Relaxed structures: BeSe

Biaxial strain was applied to BeSe in the (111) plane. Positive strain is tensile. The atoms and the rest of the lattice relaxed, so that the only stress is the imposed one.

BeSe (F-43m), relaxed in HSE06 (VASP):
{"group": "F-43m", "cell": {"a": 5.143}, "sites": [["Be", "4a", 0, 0, 0], ["Se", "4c", 0.25, 0.25, 0.25]]}

BeSe (F-43m), relaxed in WC (ABINIT):
{"group": "F-43m", "cell": {"a": 5.133}, "sites": [["Be", "4a", 0, 0, 0], ["Se", "4d", 0.25, 0.25, 0.75]]}

BeSe (F-43m), -1% biaxial strain in the (111) plane, relaxed in HSE06 (VASP):
{"group": "R3m", "cell": {"a": 3.601, "c": 8.943}, "sites": [["Be", "3a", 0, 0, 0.9995], ["Se", "3a", 0, 0, 0.7505]]}

BeSe (F-43m), -1% biaxial strain in the (111) plane, relaxed in PBEsol (VASP):
{"group": "R3m", "cell": {"a": 3.594, "c": 8.93}, "sites": [["Be", "3a", 0, 0, 0.9994], ["Se", "3a", 0, 0, 0.7506]]}

BeSe (F-43m), -1% biaxial strain in the (111) plane, relaxed in r2SCAN (VASP):
{"group": "R3m", "cell": {"a": 3.617, "c": 8.984}, "sites": [["Be", "3a", 0, 0, 0.0005], ["Se", "3a", 0, 0, 0.2495]]}

BeSe (F-43m), -1% biaxial strain in the (111) plane, relaxed in WC (ABINIT):
{"group": "R3m", "cell": {"a": 3.594, "c": 8.929}, "sites": [["Be", "3a", 0, 0, 0.0006], ["Se", "3a", 0, 0, 0.2494]]}

BeSe (F-43m), -2% biaxial strain in the (111) plane, relaxed in HSE06 (VASP):
{"group": "R3m", "cell": {"a": 3.564, "c": 8.978}, "sites": [["Be", "3a", 0, 0, 0.0011], ["Se", "3a", 0, 0, 0.2489]]}

BeSe (F-43m), -2% biaxial strain in the (111) plane, relaxed in PBEsol (VASP):
{"group": "R3m", "cell": {"a": 3.558, "c": 8.968}, "sites": [["Be", "3a", 0, 0, 0.9988], ["Se", "3a", 0, 0, 0.7512]]}

BeSe (F-43m), -2% biaxial strain in the (111) plane, relaxed in r2SCAN (VASP):
{"group": "R3m", "cell": {"a": 3.581, "c": 9.02}, "sites": [["Be", "3a", 0, 0, 0.999], ["Se", "3a", 0, 0, 0.751]]}

BeSe (F-43m), -2% biaxial strain in the (111) plane, relaxed in WC (ABINIT):
{"group": "R3m", "cell": {"a": 3.557, "c": 8.966}, "sites": [["Be", "3a", 0, 0, 0.0012], ["Se", "3a", 0, 0, 0.2488]]}

BeSe (F-43m), -3% biaxial strain in the (111) plane, relaxed in HSE06 (VASP):
{"group": "R3m", "cell": {"a": 3.528, "c": 9.013}, "sites": [["Be", "3a", 0, 0, 0.9984], ["Se", "3a", 0, 0, 0.7516]]}

BeSe (F-43m), -3% biaxial strain in the (111) plane, relaxed in PBEsol (VASP):
{"group": "R3m", "cell": {"a": 3.522, "c": 9.007}, "sites": [["Be", "3a", 0, 0, 0.0019], ["Se", "3a", 0, 0, 0.2481]]}

BeSe (F-43m), -3% biaxial strain in the (111) plane, relaxed in r2SCAN (VASP):
{"group": "R3m", "cell": {"a": 3.544, "c": 9.056}, "sites": [["Be", "3a", 0, 0, 0.0016], ["Se", "3a", 0, 0, 0.2484]]}

BeSe (F-43m), -3% biaxial strain in the (111) plane, relaxed in WC (ABINIT):
{"group": "R3m", "cell": {"a": 3.521, "c": 9.005}, "sites": [["Be", "3a", 0, 0, 0.0018], ["Se", "3a", 0, 0, 0.2482]]}

BeSe (F-43m), -3% biaxial strain in the (111) plane, other dimensions held, relaxed in HSE06 (VASP):
{"group": "R3m", "cell": {"a": 3.528, "c": 8.908}, "sites": [["Be", "3a", 0, 0, 0.9987], ["Se", "3a", 0, 0, 0.7513]]}

BeSe (F-43m), -3% biaxial strain in the (111) plane, other dimensions held, relaxed in PBEsol (VASP):
{"group": "R3m", "cell": {"a": 3.522, "c": 8.893}, "sites": [["Be", "3a", 0, 0, 0.0014], ["Se", "3a", 0, 0, 0.2486]]}

BeSe (F-43m), -3% biaxial strain in the (111) plane, other dimensions held, relaxed in r2SCAN (VASP):
{"group": "R3m", "cell": {"a": 3.544, "c": 8.95}, "sites": [["Be", "3a", 0, 0, 0.0012], ["Se", "3a", 0, 0, 0.2488]]}

BeSe (F-43m), -3% biaxial strain in the (111) plane, other dimensions held, relaxed in WC (ABINIT):
{"group": "R3m", "cell": {"a": 3.521, "c": 8.891}, "sites": [["Be", "3a", 0, 0, 0.0014], ["Se", "3a", 0, 0, 0.2486]]}
